Relaxed structures: Fe4CoPt3

In Fe4CoPt3, one Pt atom in 12 (next to 4 Co and 8 Fe) was replaced by Cu, Pd or Ag. All runs used one cell of 32 atoms, in which the atoms and the lattice relaxed.

Fe4CoPt3 (C2/m), spin-polarized, relaxed in r2SCAN (our DFT code):
{"group": "C2/m", "cell": {"a": 5.488, "b": 5.489, "c": 7.615, "beta": 111.03}, "sites": [["Co", "2a", 0, 0, 0], ["Fe", "8j", 0.1299, 0.2499, 0.7597], ["Pt", "2b", 0, 0.5, 0], ["Pt", "4i", 0.2498, 0, 0.4996]]}

Fe4CoPt3 (C2/m), spin-polarized, relaxed in PBEsol (our DFT code):
{"group": "C2/m", "cell": {"a": 5.303, "b": 5.306, "c": 7.754, "beta": 109.98}, "sites": [["Co", "2a", 0, 0, 0], ["Fe", "8j", 0.1293, 0.25, 0.7586], ["Pt", "2b", 0, 0.5, 0], ["Pt", "4i", 0.2499, 0, 0.4997]]}

Fe4CoPt3 (C2/m), spin-polarized, relaxed in BEEF-vdW (VASP):
{"group": "C2/m", "cell": {"a": 5.43, "b": 5.432, "c": 7.852, "beta": 110.19}, "sites": [["Co", "2a", 0, 0, 0], ["Fe", "8j", 0.1294, 0.25, 0.7589], ["Pt", "2b", 0, 0.5, 0], ["Pt", "4i", 0.2499, 0.5, 0.4999]]}

Fe4CoPt3 (C2/m), spin-polarized, relaxed in r2SCAN+rVV10 (our DFT code):
{"group": "C2/m", "cell": {"a": 5.463, "b": 5.467, "c": 7.594, "beta": 111.0}, "sites": [["Co", "2a", 0, 0, 0], ["Fe", "8j", 0.1298, 0.2499, 0.7597], ["Pt", "2b", 0, 0.5, 0], ["Pt", "4i", 0.2498, 0, 0.4995]]}

Cu substituting for Pt (next to 4 Co and 8 Fe) in Fe4CoPt3 (C2/m), 1 in 12, spin-polarized, relaxed in r2SCAN (our DFT code) (doubtful: the cells may differ in a second way, such as a distortion that only some of them made, so their differences needn't come from the stated change):
{"group": "C2/m", "cell": {"a": 10.935, "b": 10.961, "c": 7.57, "beta": 110.78}, "sites": [["Co", "4g", 0, 0.2467, 0], ["Co", "4i", 0.246, 0.5, 0.9737], ["Cu", "2a", 0, 0, 0], ["Fe", "8j", 0.0567, 0.3698, 0.7591], ["Fe", "8j", 0.073, 0.1181, 0.7653], ["Fe", "8j", 0.1773, 0.1309, 0.2344], ["Fe", "8j", 0.1912, 0.3834, 0.245], ["Pt", "2b", 0, 0.5, 0], ["Pt", "4e", 0.25, 0.25, 0], ["Pt", "4i", 0.1199, 0, 0.4817], ["Pt", "4i", 0.1304, 0.5, 0.5216], ["Pt", "8j", 0.1253, 0.2498, 0.5012]]}

Cu substituting for Pt (next to 4 Co and 8 Fe) in Fe4CoPt3 (C2/m), 1 in 12, spin-polarized, relaxed in PBEsol (our DFT code):
{"group": "C2/m", "cell": {"a": 10.583, "b": 10.588, "c": 7.71, "beta": 110.08}, "sites": [["Co", "4g", 0, 0.2463, 0], ["Co", "4i", 0.2467, 0, 0.002], ["Cu", "2a", 0, 0, 0], ["Fe", "8j", 0.0643, 0.1227, 0.7624], ["Fe", "8j", 0.0644, 0.3744, 0.7587], ["Fe", "8j", 0.1821, 0.1236, 0.2374], ["Fe", "8j", 0.1861, 0.3753, 0.2415], ["Pt", "2b", 0, 0.5, 0], ["Pt", "4e", 0.25, 0.25, 0], ["Pt", "4i", 0.1243, 0, 0.4979], ["Pt", "4i", 0.1257, 0.5, 0.5019], ["Pt", "8j", 0.125, 0.2498, 0.5]]}

Cu substituting for Pt (next to 4 Co and 8 Fe) in Fe4CoPt3 (C2/m), 1 in 12, spin-polarized, relaxed in BEEF-vdW (VASP):
{"group": "C2/m", "cell": {"a": 10.826, "b": 10.833, "c": 7.825, "beta": 110.23}, "sites": [["Co", "4g", 0, 0.2464, 0], ["Co", "4i", 0.2481, 0, 0.0062], ["Cu", "2a", 0, 0, 0], ["Fe", "8j", 0.0629, 0.3738, 0.7588], ["Fe", "8j", 0.066, 0.1222, 0.7626], ["Fe", "8j", 0.1812, 0.1251, 0.2369], ["Fe", "8j", 0.1871, 0.377, 0.242], ["Pt", "2b", 0, 0.5, 0], ["Pt", "4e", 0.25, 0.25, 0], ["Pt", "4i", 0.1234, 0, 0.4948], ["Pt", "4i", 0.1264, 0.5, 0.5048], ["Pt", "8j", 0.1251, 0.2498, 0.5003]]}

Cu substituting for Pt (next to 4 Co and 8 Fe) in Fe4CoPt3 (C2/m), 1 in 12, spin-polarized, relaxed in r2SCAN+rVV10 (our DFT code) (doubtful: the cells may differ in a second way, such as a distortion that only some of them made, so their differences needn't come from the stated change):
{"group": "C2/m", "cell": {"a": 10.894, "b": 10.917, "c": 7.546, "beta": 110.79}, "sites": [["Co", "4g", 0, 0.2467, 0], ["Co", "4i", 0.2461, 0.5, 0.9744], ["Cu", "2a", 0, 0, 0], ["Fe", "8j", 0.0569, 0.3699, 0.759], ["Fe", "8j", 0.0725, 0.1183, 0.7654], ["Fe", "8j", 0.1773, 0.1306, 0.2344], ["Fe", "8j", 0.1909, 0.383, 0.2448], ["Pt", "2b", 0, 0.5, 0], ["Pt", "4e", 0.25, 0.25, 0], ["Pt", "4i", 0.1201, 0, 0.4827], ["Pt", "4i", 0.1302, 0.5, 0.5207], ["Pt", "8j", 0.1253, 0.2497, 0.5014]]}

Cu substituting for Pt (next to 4 Co and 8 Fe) in Fe4CoPt3 (C2/m), 1 in 12, spin-polarized, relaxed in HSE06 (our DFT code) (doubtful: the cells may differ in a second way, such as a distortion that only some of them made, so their differences needn't come from the stated change):
{"group": "C2/m", "cell": {"a": 11.148, "b": 11.264, "c": 7.539, "beta": 111.97}, "sites": [["Co", "4g", 0, 0.2451, 0], ["Co", "4i", 0.2486, 0.5, 0.9771], ["Cu", "2a", 0, 0, 0], ["Fe", "8j", 0.0577, 0.3745, 0.7599], ["Fe", "8j", 0.0782, 0.1216, 0.7613], ["Fe", "8j", 0.1833, 0.1306, 0.2378], ["Fe", "8j", 0.1937, 0.3823, 0.2485], ["Pt", "2b", 0, 0.5, 0], ["Pt", "4e", 0.25, 0.25, 0], ["Pt", "4i", 0.1166, 0, 0.4699], ["Pt", "4i", 0.1298, 0.5, 0.5228], ["Pt", "8j", 0.1213, 0.2492, 0.4879]]}

Pd substituting for Pt (next to 4 Co and 8 Fe) in Fe4CoPt3 (C2/m), 1 in 12, spin-polarized, relaxed in r2SCAN (our DFT code) (doubtful: the cells may differ in a second way, such as a distortion that only some of them made, so their differences needn't come from the stated change):
{"group": "C2/m", "cell": {"a": 10.978, "b": 10.991, "c": 7.594, "beta": 110.95}, "sites": [["Co", "4g", 0, 0.2494, 0], ["Co", "4i", 0.2424, 0.5, 0.9706], ["Fe", "8j", 0.0562, 0.3699, 0.7594], ["Fe", "8j", 0.0756, 0.1189, 0.7614], ["Fe", "8j", 0.18, 0.1333, 0.237], ["Fe", "8j", 0.1912, 0.384, 0.2453], ["Pd", "2a", 0, 0, 0], ["Pt", "2b", 0, 0.5, 0], ["Pt", "4e", 0.25, 0.25, 0], ["Pt", "4i", 0.1199, 0, 0.48], ["Pt", "4i", 0.1303, 0.5, 0.5221], ["Pt", "8j", 0.1248, 0.25, 0.4993]]}

Pd substituting for Pt (next to 4 Co and 8 Fe) in Fe4CoPt3 (C2/m), 1 in 12, spin-polarized, relaxed in PBEsol (our DFT code):
{"group": "C2/m", "cell": {"a": 10.609, "b": 10.614, "c": 7.743, "beta": 110.05}, "sites": [["Co", "4g", 0, 0.2498, 0], ["Co", "4i", 0.2499, 0.5, 0.9987], ["Fe", "8j", 0.064, 0.3748, 0.7586], ["Fe", "8j", 0.0657, 0.1247, 0.7591], ["Fe", "8j", 0.185, 0.1257, 0.2405], ["Fe", "8j", 0.1859, 0.3758, 0.2419], ["Pd", "2a", 0, 0, 0], ["Pt", "2b", 0, 0.5, 0], ["Pt", "4e", 0.25, 0.25, 0], ["Pt", "4i", 0.1242, 0, 0.4971], ["Pt", "4i", 0.1254, 0.5, 0.5015], ["Pt", "8j", 0.1248, 0.25, 0.4993]]}

Pd substituting for Pt (next to 4 Co and 8 Fe) in Fe4CoPt3 (C2/m), 1 in 12, spin-polarized, relaxed in BEEF-vdW (VASP):
{"group": "C2/m", "cell": {"a": 10.87, "b": 10.875, "c": 7.841, "beta": 110.3}, "sites": [["Co", "4g", 0, 0.2497, 0], ["Co", "4i", 0.2485, 0.5, 0.993], ["Fe", "8j", 0.0622, 0.3739, 0.7588], ["Fe", "8j", 0.0679, 0.1238, 0.7593], ["Fe", "8j", 0.184, 0.1278, 0.2396], ["Fe", "8j", 0.1871, 0.3778, 0.2425], ["Pd", "2a", 0, 0, 0], ["Pt", "2b", 0, 0.5, 0], ["Pt", "4e", 0.25, 0.25, 0], ["Pt", "4i", 0.1232, 0, 0.493], ["Pt", "4i", 0.1262, 0.5, 0.5046], ["Pt", "8j", 0.1249, 0.25, 0.4996]]}

Pd substituting for Pt (next to 4 Co and 8 Fe) in Fe4CoPt3 (C2/m), 1 in 12, spin-polarized, relaxed in r2SCAN+rVV10 (our DFT code) (doubtful: the cells may differ in a second way, such as a distortion that only some of them made, so their differences needn't come from the stated change):
{"group": "C2/m", "cell": {"a": 10.935, "b": 10.948, "c": 7.57, "beta": 110.95}, "sites": [["Co", "4g", 0, 0.2494, 0], ["Co", "4i", 0.2427, 0.5, 0.9715], ["Fe", "8j", 0.0564, 0.37, 0.7593], ["Fe", "8j", 0.075, 0.1192, 0.7614], ["Fe", "8j", 0.18, 0.133, 0.2371], ["Fe", "8j", 0.1908, 0.3835, 0.245], ["Pd", "2a", 0, 0, 0], ["Pt", "2b", 0, 0.5, 0], ["Pt", "4e", 0.25, 0.25, 0], ["Pt", "4i", 0.12, 0, 0.4808], ["Pt", "4i", 0.1301, 0.5, 0.5213], ["Pt", "8j", 0.1249, 0.25, 0.4998]]}

Pd substituting for Pt (next to 4 Co and 8 Fe) in Fe4CoPt3 (C2/m), 1 in 12, spin-polarized, relaxed in HSE06 (our DFT code) (doubtful: the cells may differ in a second way, such as a distortion that only some of them made, so their differences needn't come from the stated change):
{"group": "C2/m", "cell": {"a": 11.184, "b": 11.303, "c": 7.555, "beta": 112.2}, "sites": [["Co", "4g", 0, 0.2486, 0], ["Co", "4i", 0.2465, 0.5, 0.9777], ["Fe", "8j", 0.0566, 0.3744, 0.7602], ["Fe", "8j", 0.0786, 0.1212, 0.7593], ["Fe", "8j", 0.1852, 0.1322, 0.2395], ["Fe", "8j", 0.1916, 0.3821, 0.2483], ["Pd", "2a", 0, 0, 0], ["Pt", "2b", 0, 0.5, 0], ["Pt", "4e", 0.25, 0.25, 0], ["Pt", "4i", 0.118, 0, 0.4734], ["Pt", "4i", 0.1303, 0.5, 0.526], ["Pt", "8j", 0.1216, 0.2496, 0.4894]]}

Ag substituting for Pt (next to 4 Co and 8 Fe) in Fe4CoPt3 (C2/m), 1 in 12, spin-polarized, relaxed in r2SCAN (our DFT code) (doubtful: the cells may differ in a second way, such as a distortion that only some of them made, so their differences needn't come from the stated change):
{"group": "C2/m", "cell": {"a": 10.984, "b": 11.0, "c": 7.615, "beta": 110.88}, "sites": [["Ag", "2a", 0, 0, 0], ["Co", "4g", 0, 0.2493, 0], ["Co", "4i", 0.2428, 0.5, 0.972], ["Fe", "8j", 0.057, 0.3709, 0.7598], ["Fe", "8j", 0.0764, 0.1207, 0.7588], ["Fe", "8j", 0.1829, 0.1347, 0.2395], ["Fe", "8j", 0.1919, 0.3842, 0.2458], ["Pt", "2b", 0, 0.5, 0], ["Pt", "4e", 0.25, 0.25, 0], ["Pt", "4i", 0.1192, 0, 0.4768], ["Pt", "4i", 0.1296, 0.5, 0.5203], ["Pt", "8j", 0.1241, 0.2502, 0.497]]}

Ag substituting for Pt (next to 4 Co and 8 Fe) in Fe4CoPt3 (C2/m), 1 in 12, spin-polarized, relaxed in PBEsol (our DFT code):
{"group": "C2/m", "cell": {"a": 10.611, "b": 10.615, "c": 7.762, "beta": 110.01}, "sites": [["Ag", "2a", 0, 0, 0], ["Co", "4g", 0, 0.2502, 0], ["Co", "4i", 0.2492, 0.5, 0.9976], ["Fe", "8j", 0.0637, 0.3748, 0.7587], ["Fe", "8j", 0.0673, 0.1256, 0.7569], ["Fe", "8j", 0.1864, 0.3766, 0.2421], ["Fe", "8j", 0.1868, 0.1275, 0.2423], ["Pt", "2b", 0, 0.5, 0], ["Pt", "4e", 0.25, 0.25, 0], ["Pt", "4i", 0.1235, 0, 0.4937], ["Pt", "4i", 0.1254, 0.5, 0.5017], ["Pt", "8j", 0.1246, 0.2501, 0.4984]]}

Ag substituting for Pt (next to 4 Co and 8 Fe) in Fe4CoPt3 (C2/m), 1 in 12, spin-polarized, relaxed in BEEF-vdW (VASP):
{"group": "C2/m", "cell": {"a": 10.873, "b": 10.876, "c": 7.87, "beta": 110.24}, "sites": [["Ag", "2a", 0, 0, 0], ["Co", "4g", 0, 0.2503, 0], ["Co", "4i", 0.2476, 0.5, 0.9915], ["Fe", "8j", 0.0613, 0.374, 0.7587], ["Fe", "8j", 0.0702, 0.1248, 0.7568], ["Fe", "8j", 0.1859, 0.1303, 0.2415], ["Fe", "8j", 0.1879, 0.3791, 0.2431], ["Pt", "2b", 0, 0.5, 0], ["Pt", "4e", 0.25, 0.25, 0], ["Pt", "4i", 0.1221, 0, 0.4883], ["Pt", "4i", 0.1263, 0.5, 0.5056], ["Pt", "8j", 0.1245, 0.2501, 0.4981]]}

Ag substituting for Pt (next to 4 Co and 8 Fe) in Fe4CoPt3 (C2/m), 1 in 12, spin-polarized, relaxed in r2SCAN+rVV10 (our DFT code) (doubtful: the cells may differ in a second way, such as a distortion that only some of them made, so their differences needn't come from the stated change):
{"group": "C2/m", "cell": {"a": 10.937, "b": 10.954, "c": 7.591, "beta": 110.87}, "sites": [["Ag", "2a", 0, 0, 0], ["Co", "4g", 0, 0.2493, 0], ["Co", "4i", 0.2431, 0.5, 0.9729], ["Fe", "8j", 0.057, 0.3709, 0.7596], ["Fe", "8j", 0.0758, 0.1209, 0.7589], ["Fe", "8j", 0.1827, 0.1344, 0.2395], ["Fe", "8j", 0.1915, 0.3838, 0.2456], ["Pt", "2b", 0, 0.5, 0], ["Pt", "4e", 0.25, 0.25, 0], ["Pt", "4i", 0.1195, 0, 0.4778], ["Pt", "4i", 0.1295, 0.5, 0.5195], ["Pt", "8j", 0.1242, 0.2502, 0.4975]]}

Ag substituting for Pt (next to 4 Co and 8 Fe) in Fe4CoPt3 (C2/m), 1 in 12, spin-polarized, relaxed in HSE06 (our DFT code) (doubtful: the cells may differ in a second way, such as a distortion that only some of them made, so their differences needn't come from the stated change):
{"group": "C2/m", "cell": {"a": 11.18, "b": 11.283, "c": 7.591, "beta": 111.96}, "sites": [["Ag", "2a", 0, 0, 0], ["Co", "4g", 0, 0.247, 0], ["Co", "4i", 0.2463, 0.5, 0.9767], ["Fe", "8j", 0.0576, 0.3748, 0.7606], ["Fe", "8j", 0.0799, 0.1231, 0.7564], ["Fe", "8j", 0.1881, 0.1329, 0.2428], ["Fe", "8j", 0.1932, 0.3824, 0.2486], ["Pt", "2b", 0, 0.5, 0], ["Pt", "4e", 0.25, 0.25, 0], ["Pt", "4i", 0.1168, 0, 0.4693], ["Pt", "4i", 0.129, 0.5, 0.5217], ["Pt", "8j", 0.1208, 0.2496, 0.4861]]}
